Relaxed structures: Ni3Ga2Al

Films of Ni3Ga2Al with (110) faces were cut to different thicknesses. Each has the bulk's composition, and bare surfaces. The in-plane lattice was held at the bulk's, and all atoms relaxed.

Ni3Ga2Al (P4/mmm), relaxed in r2SCAN:
{"group": "P4/mmm", "cell": {"a": 2.887, "c": 8.531}, "sites": [["Al", "1d", 0.5, 0.5, 0.5], ["Ga", "2h", 0.5, 0.5, 0.1677], ["Ni", "1a", 0, 0, 0], ["Ni", "2g", 0, 0, 0.3341]]}

Ni3Ga2Al (P4/mmm), relaxed in PBEsol:
{"group": "P4/mmm", "cell": {"a": 2.882, "c": 8.532}, "sites": [["Al", "1d", 0.5, 0.5, 0.5], ["Ga", "2h", 0.5, 0.5, 0.1676], ["Ni", "1a", 0, 0, 0], ["Ni", "2g", 0, 0, 0.3337]]}

Ni3Ga2Al (P4/mmm), relaxed in r2SCAN+rVV10:
{"group": "P4/mmm", "cell": {"a": 2.879, "c": 8.504}, "sites": [["Al", "1d", 0.5, 0.5, 0.5], ["Ga", "2h", 0.5, 0.5, 0.1676], ["Ni", "1a", 0, 0, 0], ["Ni", "2g", 0, 0, 0.3338]]}

The (110) surface of Ni3Ga2Al (P4/mmm), 4.0 Å film, relaxed in r2SCAN:
12
Lattice="8.5374 0 0 0 4.0819 0 0 0 15.0176" pbc="T T F"
Ga 1.401 0 6.334
Ga 7.136 0 6.334
Al 4.269 0 6.485
Ni 0 2.041 6.584
Ni 2.798 2.041 6.59
Ni 5.739 2.041 6.59
Ni 0 0 8.434
Ni 2.798 0 8.427
Ni 5.739 0 8.427
Al 4.269 2.041 8.533
Ga 1.401 2.041 8.684
Ga 7.136 2.041 8.684

The (110) surface of Ni3Ga2Al (P4/mmm), 4.0 Å film, relaxed in PBEsol:
12
Lattice="8.5314 0 0 0 4.0754 0 0 0 15.0176" pbc="T T F"
Ga 1.397 0 6.327
Ga 7.134 0 6.327
Al 4.266 0 6.474
Ni 0 2.038 6.594
Ni 2.788 2.038 6.603
Ni 5.743 2.038 6.603
Ni 0 0 8.424
Ni 2.788 0 8.414
Ni 5.743 0 8.414
Al 4.266 2.038 8.544
Ga 1.397 2.038 8.691
Ga 7.134 2.038 8.691

The (110) surface of Ni3Ga2Al (P4/mmm), 4.0 Å film, relaxed in r2SCAN+rVV10:
12
Lattice="8.5084 0 0 0 4.0706 0 0 0 15.0176" pbc="T T F"
Ga 1.395 0 6.326
Ga 7.113 0 6.326
Al 4.254 0 6.476
Ni 0 2.035 6.591
Ni 2.786 2.035 6.597
Ni 5.723 2.035 6.597
Ni 0 0 8.426
Ni 2.786 0 8.42
Ni 5.723 0 8.42
Al 4.254 2.035 8.542
Ga 1.395 2.035 8.691
Ga 7.113 2.035 8.691

The (110) surface of Ni3Ga2Al (P4/mmm), 6.1 Å film, relaxed in r2SCAN:
18
Lattice="8.5374 0 0 0 4.0819 0 0 0 17.0353" pbc="T T F"
Ga 1.427 0 6.313
Ga 7.111 0 6.313
Al 4.269 0 6.445
Ni 0 2.041 6.595
Ni 2.833 2.041 6.6
Ni 5.704 2.041 6.6
Ni 0 0 8.518
Ni 2.833 0 8.518
Ni 5.704 0 8.518
Ga 1.422 2.041 8.518
Al 4.269 2.041 8.518
Ga 7.115 2.041 8.518
Ni 0 2.041 10.44
Ni 2.833 2.041 10.436
Ni 5.704 2.041 10.436
Al 4.269 0 10.59
Ga 1.427 0 10.723
Ga 7.111 0 10.723

The (110) surface of Ni3Ga2Al (P4/mmm), 6.1 Å film, relaxed in PBEsol:
18
Lattice="8.5314 0 0 0 4.0754 0 0 0 17.0353" pbc="T T F"
Ga 1.423 0 6.318
Ga 7.108 0 6.318
Al 4.266 0 6.441
Ni 0 2.038 6.597
Ni 2.829 2.038 6.601
Ni 5.702 2.038 6.601
Ni 0 0 8.518
Ni 2.829 0 8.518
Ni 5.703 0 8.518
Ga 1.42 2.038 8.518
Al 4.266 2.038 8.518
Ga 7.112 2.038 8.518
Ni 0 2.038 10.439
Ni 2.829 2.038 10.434
Ni 5.702 2.038 10.434
Al 4.266 0 10.594
Ga 1.423 0 10.717
Ga 7.108 0 10.717

The (110) surface of Ni3Ga2Al (P4/mmm), 6.1 Å film, relaxed in r2SCAN+rVV10:
18
Lattice="8.5084 0 0 0 4.0706 0 0 0 17.0353" pbc="T T F"
Ga 1.421 0 6.315
Ga 7.088 0 6.315
Al 4.254 0 6.44
Ni 0 2.035 6.599
Ni 2.822 2.035 6.603
Ni 5.686 2.035 6.603
Ni 0 0 8.518
Ni 2.823 0 8.518
Ni 5.685 0 8.518
Ga 1.417 2.035 8.518
Al 4.254 2.035 8.518
Ga 7.092 2.035 8.518
Ni 0 2.035 10.436
Ni 2.822 2.035 10.432
Ni 5.686 2.035 10.432
Al 4.254 0 10.595
Ga 1.421 0 10.72
Ga 7.088 0 10.72

The (110) surface of Ni3Ga2Al (P4/mmm), 8.1 Å film, relaxed in r2SCAN:
24
Lattice="8.5374 0 0 0 4.0819 0 0 0 19.0529" pbc="T T F"
Ga 1.425 0 6.302
Ga 7.112 0 6.302
Al 4.269 0 6.446
Ni 0 2.041 6.55
Ni 2.836 2.041 6.566
Ni 5.701 2.041 6.566
Ga 1.422 2.041 8.478
Al 4.269 2.041 8.486
Ga 7.116 2.041 8.478
Ni 0 0 8.557
Ni 2.843 0 8.558
Ni 5.694 0 8.558
Ni 0 2.041 10.496
Ni 2.843 2.041 10.494
Ni 5.694 2.041 10.494
Ga 1.422 0 10.574
Al 4.269 0 10.567
Ga 7.116 0 10.574
Ni 0 0 12.503
Ni 2.836 0 12.487
Ni 5.701 0 12.487
Al 4.269 2.041 12.607
Ga 1.425 2.041 12.751
Ga 7.112 2.041 12.751

The (110) surface of Ni3Ga2Al (P4/mmm), 8.1 Å film, relaxed in PBEsol:
24
Lattice="8.5314 0 0 0 4.0754 0 0 0 19.0529" pbc="T T F"
Ga 1.421 0 6.306
Ga 7.11 0 6.306
Al 4.266 0 6.439
Ni 0 2.038 6.556
Ni 2.832 2.038 6.57
Ni 5.699 2.038 6.57
Ga 1.42 2.038 8.484
Al 4.266 2.038 8.49
Ga 7.111 2.038 8.484
Ni 0 0 8.556
Ni 2.838 0 8.555
Ni 5.693 0 8.555
Ni 0 2.038 10.497
Ni 2.838 2.038 10.497
Ni 5.693 2.038 10.497
Ga 1.42 0 10.569
Al 4.266 0 10.562
Ga 7.111 0 10.569
Ni 0 0 12.497
Ni 2.832 0 12.483
Ni 5.699 0 12.483
Al 4.266 2.038 12.614
Ga 1.421 2.038 12.746
Ga 7.11 2.038 12.746

The (110) surface of Ni3Ga2Al (P4/mmm), 8.1 Å film, relaxed in r2SCAN+rVV10:
24
Lattice="8.5084 0 0 0 4.0706 0 0 0 19.0529" pbc="T T F"
Ga 1.419 0 6.308
Ga 7.09 0 6.308
Al 4.254 0 6.442
Ni 0 2.035 6.559
Ni 2.824 2.035 6.573
Ni 5.684 2.035 6.573
Ga 1.416 2.035 8.485
Al 4.254 2.035 8.49
Ga 7.092 2.035 8.485
Ni 0 0 8.554
Ni 2.832 0 8.557
Ni 5.676 0 8.557
Ni 0 2.035 10.499
Ni 2.832 2.035 10.496
Ni 5.676 2.035 10.496
Ga 1.416 0 10.568
Al 4.254 0 10.563
Ga 7.092 0 10.568
Ni 0 0 12.494
Ni 2.824 0 12.48
Ni 5.684 0 12.48
Al 4.254 2.035 12.611
Ga 1.419 2.035 12.745
Ga 7.09 2.035 12.745
